Computed properties of AlP3 (R-3m)

The starting structure is a calculated one from the Alexandria database (agm002135106).

How was it computed?
We optimised the atoms and lattice with plane-wave r2SCAN in our DFT code, keeping the symmetry. For comparison we relaxed it with PBEsol (our DFT code) and the machine-learned potential PET-OMAD-S.

Computing times, on virtual CPUs of a shared AMD EPYC server
Method | k-points | One run
r2SCAN (our DFT code) | 8×8×8 | 39 s on 1 CPU
r2SCAN (GPAW) | 8×8×8 | not given
PBEsol (our DFT code) | 8×8×8 | 23 s on 1 CPU
r2SCAN+rVV10 (our DFT code) | 8×8×8 | 60 s on 1 CPU
v2-sregTM (VASP) | 8×8×8 | not given
HSE06 (our DFT code) | 8×8×8 | 80 s on 6 CPUs
HSE12 (our DFT code) | 8×8×8 | 90 s on 6 CPUs
PET-OMAD-S | n/a | under 1 s on 1 CPU
One run is the wall time to compute the 8-atom cell from scratch, at fixed geometry with those k-points, plus any analysis of its bands, orbitals and charges, which differs between methods.

The formation energy's elemental references include orthorhombic P. The density of states is a broadened average over interpolated bands, and can be 20% or more from the value at the Fermi level itself.

Where are the atoms?
The crystal is trigonal (R-3m). Its primitive cell in POSCAR format:
AlP3
1.0
3.5698 2.061 3.1054
-3.5698 2.061 3.1054
0 -4.1221 3.1054
Al P
2 6
Direct
0.2353 0.2353 0.2353
0.7647 0.7647 0.7647
0.713 0.2458 0.713
0.287 0.7542 0.287
0.713 0.713 0.2458
0.287 0.287 0.7542
0.2458 0.713 0.713
0.7542 0.287 0.287

What does the calculation predict?
Formation energy (eV/atom): r2SCAN gives −0.240, PBEsol gives −0.256, PET-OMAD-S gives −0.249
Volume per atom (Å³): r2SCAN gives 17.14, PBEsol gives 16.53, PET-OMAD-S gives 16.37
Bulk modulus (GPa): PBEsol gives 80, PET-OMAD-S gives 73
Density of states at E_F (states/eV per atom): r2SCAN gives 0.04, PBEsol gives 0.09
Shear modulus (GPa): PBEsol gives 42, PET-OMAD-S gives 36
Debye temperature from elasticity (K): PBEsol gives 484, PET-OMAD-S gives 448

It has no band gap in r2SCAN, and the states at the Fermi level are mainly P p. It has none in HSE06 or HSE12 either.

What is known of its stability?
At 0 K, PBEsol finds no imaginary vibration at the zone centre.